Relaxed structures: AcLaS4

Films of AcLaS4 with (010) faces were cut to different thicknesses. Each has the bulk's composition, and bare surfaces. Indices refer to the conventional cell of the ordered crystal (Cm). The in-plane lattice was held at the bulk's, and all atoms relaxed.

AcLaS4 (Cm), relaxed in PBEsol:
{"group": "Cm", "cell": {"a": 8.04, "b": 5.153, "c": 7.607, "beta": 98.06}, "sites": [["Ac", "2a", 0.4048, 0, 0.4694], ["La", "2a", 0.4992, 0.5, 0.9981], ["S", "2a", 0.0413, 0, 0.3745], ["S", "2a", 0.1119, 0.5, 0.8359], ["S", "2a", 0.288, 0.5, 0.6486], ["S", "2a", 0.3581, 0, 0.0739]]}

AcLaS4 (Cm), relaxed in r2SCAN:
{"group": "Cm", "cell": {"a": 8.231, "b": 5.168, "c": 7.782, "beta": 98.29}, "sites": [["Ac", "2a", 0.4034, 0, 0.4676], ["La", "2a", 0.0007, 0, 0.0003], ["S", "2a", 0.0438, 0, 0.3736], ["S", "2a", 0.1126, 0.5, 0.8294], ["S", "2a", 0.2873, 0.5, 0.6536], ["S", "2a", 0.3555, 0, 0.0759]]}

The (010) surface of AcLaS4 (Cm), 5.2 Å film, relaxed in HSE06:
12
Lattice="7.7538 -0.0158 0 -1.166 8.1391 0 0 0 15.5768" pbc="T T F"
S 0.292 7.161 6.31
S 6.912 1.259 6.398
S 4.381 3.677 6.444
S 1.882 5.752 6.361
Ac 4.018 0.782 6.764
La 7.165 4.074 6.91
La 7.748 0.005 8.667
Ac 3.435 4.852 8.813
S 3.798 7.746 9.132
S 2.465 1.683 9.216
S 6.329 5.328 9.179
S 0.875 3.092 9.267

The (010) surface of AcLaS4 (Cm), 5.2 Å film, relaxed in PBEsol:
12
Lattice="7.6075 0.0001 0 -1.1276 7.961 0 0 0 15.5768" pbc="T T F"
S 0.252 7.008 6.329
S 6.8 1.225 6.391
S 4.286 3.632 6.435
S 1.914 5.625 6.37
Ac 3.927 0.747 6.742
La -0.556 4.028 6.882
La 0.008 0.048 8.695
Ac 3.363 4.727 8.835
S 3.722 7.613 9.142
S 2.478 1.645 9.207
S 0.816 3.027 9.248
S 6.236 5.205 9.185

The (010) surface of AcLaS4 (Cm), 5.2 Å film, relaxed in r2SCAN:
12
Lattice="7.7808 -0.0159 0 -1.17 8.1547 0 0 0 15.5768" pbc="T T F"
S 0.285 7.169 6.312
S 6.937 1.259 6.392
S 4.396 3.689 6.443
S 1.899 5.765 6.363
Ac 4.028 0.779 6.752
La -0.589 4.103 6.9
La -0.004 0.026 8.677
Ac 3.443 4.857 8.825
S 3.811 7.766 9.133
S 2.483 1.687 9.213
S 6.352 5.337 9.184
S 0.87 3.092 9.264

The (010) surface of AcLaS4 (Cm), 7.7 Å film, relaxed in HSE06:
18
Lattice="7.7538 -0.0158 0 -1.166 8.1391 0 0 0 18.1536" pbc="T T F"
S 1.861 5.767 6.444
S 4.352 3.657 6.472
S 0.299 7.211 6.469
Ac 4.06 0.788 6.62
S 6.944 1.247 6.555
La 7.118 4.027 6.711
La 0.02 0.037 9.077
S 2.463 1.712 9.077
S 0.92 3.142 9.077
Ac 3.414 4.823 9.077
S 6.383 5.262 9.077
S 3.728 7.761 9.077
La 7.118 4.027 11.443
Ac 4.06 0.788 11.534
S 6.944 1.247 11.599
S 4.352 3.657 11.681
S 1.861 5.767 11.709
S 0.299 7.211 11.685

The (010) surface of AcLaS4 (Cm), 7.7 Å film, relaxed in PBEsol:
18
Lattice="7.6075 0.0001 0 -1.1276 7.961 0 0 0 18.1536" pbc="T T F"
S 6.83 1.208 6.539
S 4.264 3.615 6.463
S 1.889 5.639 6.455
S 0.254 7.05 6.48
Ac 3.965 0.758 6.606
La 7.014 3.988 6.694
La 0.03 0.058 9.077
S 2.474 1.671 9.077
S 0.853 3.07 9.077
Ac 3.349 4.71 9.077
S 6.284 5.144 9.077
S 3.66 7.627 9.077
Ac 3.965 0.758 11.547
La 7.014 3.988 11.46
S 6.83 1.208 11.614
S 4.264 3.615 11.69
S 1.889 5.639 11.699
S 0.254 7.05 11.674

The (010) surface of AcLaS4 (Cm), 7.7 Å film, relaxed in r2SCAN:
18
Lattice="7.7808 -0.0159 0 -1.17 8.1547 0 0 0 18.1536" pbc="T T F"
S 1.876 5.779 6.439
S 6.966 1.248 6.543
S 4.369 3.667 6.462
S 0.291 7.216 6.462
Ac 4.071 0.785 6.607
La 7.146 4.046 6.698
La 0.023 0.043 9.077
S 2.48 1.712 9.077
S 0.919 3.143 9.077
Ac 3.423 4.831 9.077
S 6.401 5.272 9.077
S 3.741 7.78 9.077
Ac 4.071 0.785 11.546
La 7.146 4.046 11.455
S 6.966 1.248 11.611
S 4.369 3.667 11.692
S 1.876 5.779 11.714
S 0.291 7.216 11.691

The (010) surface of AcLaS4 (Cm), 10.3 Å film, relaxed in HSE06:
24
Lattice="7.7538 -0.0158 0 -1.166 8.1391 0 0 0 20.7304" pbc="T T F"
S 4.381 3.67 6.436
S 1.867 5.769 6.388
S 0.285 7.187 6.409
S 6.932 1.244 6.515
Ac 4.039 0.795 6.672
La 7.146 4.045 6.798
La 7.751 -0.01 8.917
Ac 3.43 4.837 8.939
S 2.447 1.713 9.113
S 3.717 7.766 9.116
S 0.906 3.152 9.16
S 6.399 5.245 9.172
S 6.982 1.175 11.559
S 4.3 3.697 11.615
S 1.864 5.783 11.617
S 0.323 7.222 11.57
Ac 4.013 0.767 11.792
La 7.168 4.059 11.813
La 6.563 8.115 13.932
Ac 3.456 4.864 14.058
S 6.349 5.313 14.215
S 2.45 1.699 14.342
S 0.868 3.117 14.321
S 3.798 7.739 14.294

The (010) surface of AcLaS4 (Cm), 10.3 Å film, relaxed in PBEsol:
24
Lattice="7.6075 0.0001 0 -1.1276 7.961 0 0 0 20.7304" pbc="T T F"
S 4.288 3.625 6.426
S 1.894 5.64 6.394
S 0.245 7.034 6.415
S 6.82 1.208 6.495
Ac 3.945 0.763 6.655
La 7.037 4 6.772
La 0.014 0.029 8.923
Ac 3.361 4.723 8.947
S 2.455 1.674 9.113
S 3.655 7.63 9.113
S 0.836 3.081 9.156
S 6.303 5.124 9.168
S 6.866 1.143 11.563
S 4.219 3.65 11.617
S 1.891 5.654 11.617
S 0.273 7.061 11.575
Ac 3.925 0.743 11.784
La -0.55 4.009 11.808
La 7.601 0.02 13.958
Ac 3.381 4.743 14.075
S 6.256 5.188 14.235
S 2.458 1.66 14.337
S 0.809 3.053 14.315
S 3.724 7.605 14.305

The (010) surface of AcLaS4 (Cm), 10.3 Å film, relaxed in r2SCAN:
24
Lattice="7.7808 -0.0159 0 -1.17 8.1547 0 0 0 20.7304" pbc="T T F"
S 4.397 3.679 6.423
S 1.883 5.78 6.379
S 0.277 7.194 6.4
S 6.956 1.246 6.499
Ac 4.05 0.79 6.653
La 7.172 4.062 6.778
La 0.002 0.013 8.917
Ac 3.438 4.843 8.939
S 2.463 1.716 9.107
S 3.732 7.783 9.107
S 0.902 3.153 9.153
S 6.418 5.254 9.165
S 7.003 1.177 11.566
S 4.317 3.706 11.623
S 1.878 5.793 11.624
S 0.317 7.23 11.577
Ac 4.023 0.766 11.791
La -0.583 4.091 11.813
La 7.757 -0.015 13.953
Ac 3.465 4.868 14.078
S 6.371 5.323 14.231
S 0.862 3.116 14.331
S 3.812 7.756 14.308
S 2.468 1.703 14.352

The (010) surface of AcLaS4 (Cm), 12.9 Å film, relaxed in HSE06:
30
Lattice="7.7538 -0.0158 0 -1.166 8.1391 0 0 0 23.3072" pbc="T T F"
S 1.865 5.768 6.413
S 0.289 7.196 6.445
S 6.944 1.248 6.542
S 4.37 3.669 6.452
Ac 4.055 0.794 6.642
La 7.135 4.043 6.769
La 0.012 0.016 8.997
Ac 3.419 4.836 8.99
S 2.452 1.716 9.079
S 0.905 3.142 9.129
S 6.391 5.249 9.144
S 3.736 7.764 9.082
Ac 4.028 0.778 11.654
S 6.995 1.158 11.654
S 4.286 3.698 11.654
La 7.138 4.019 11.654
S 1.846 5.79 11.654
S 0.299 7.236 11.654
S 2.452 1.716 14.228
S 0.905 3.142 14.179
S 6.391 5.249 14.163
S 3.736 7.764 14.226
La 0.012 0.016 14.31
Ac 3.419 4.836 14.317
La 7.135 4.043 16.538
Ac 4.055 0.794 16.666
S 6.944 1.248 16.765
S 4.37 3.669 16.856
S 1.865 5.768 16.894
S 0.289 7.196 16.862

The (010) surface of AcLaS4 (Cm), 12.9 Å film, relaxed in PBEsol:
30
Lattice="7.6075 0.0001 0 -1.1276 7.961 0 0 0 23.3072" pbc="T T F"
S 4.278 3.625 6.441
S 1.89 5.641 6.418
S 0.247 7.042 6.448
S 6.831 1.211 6.52
Ac 3.959 0.762 6.624
La 7.027 4 6.742
La 0.025 0.037 8.995
Ac 3.353 4.723 8.995
S 2.458 1.676 9.075
S 0.838 3.073 9.119
S 6.297 5.131 9.137
S 3.671 7.628 9.078
Ac 3.937 0.755 11.654
S 6.881 1.122 11.654
S 4.211 3.649 11.654
La 7.036 3.969 11.654
S 1.872 5.658 11.654
S 0.251 7.074 11.654
S 2.458 1.676 14.232
S 0.838 3.073 14.188
S 6.297 5.131 14.17
S 3.671 7.628 14.23
La 0.025 0.037 14.313
Ac 3.353 4.723 14.312
La 7.027 4 16.565
Ac 3.959 0.762 16.683
S 6.831 1.211 16.787
S 4.278 3.625 16.866
S 1.89 5.641 16.889
S 0.247 7.042 16.859

The (010) surface of AcLaS4 (Cm), 12.9 Å film, relaxed in r2SCAN:
30
Lattice="7.7808 -0.0159 0 -1.17 8.1547 0 0 0 23.3072" pbc="T T F"
S 4.387 3.678 6.433
S 1.88 5.78 6.398
S 0.281 7.202 6.428
S 6.967 1.25 6.519
Ac 4.066 0.79 6.618
La 7.162 4.06 6.745
La 0.015 0.023 8.988
Ac 3.428 4.842 8.983
S 2.468 1.718 9.068
S 0.902 3.142 9.117
S 6.412 5.259 9.133
S 3.751 7.781 9.07
Ac 4.039 0.776 11.654
S 7.017 1.16 11.654
S 4.306 3.706 11.654
La 7.168 4.036 11.654
S 1.858 5.802 11.654
S 0.292 7.245 11.654
S 2.468 1.718 14.239
S 0.902 3.142 14.19
S 6.412 5.259 14.174
S 3.751 7.781 14.238
La 0.015 0.023 14.319
Ac 3.428 4.842 14.324
La 7.162 4.06 16.563
Ac 4.066 0.79 16.689
S 6.967 1.25 16.788
S 4.387 3.678 16.874
S 1.88 5.78 16.909
S 0.281 7.202 16.879
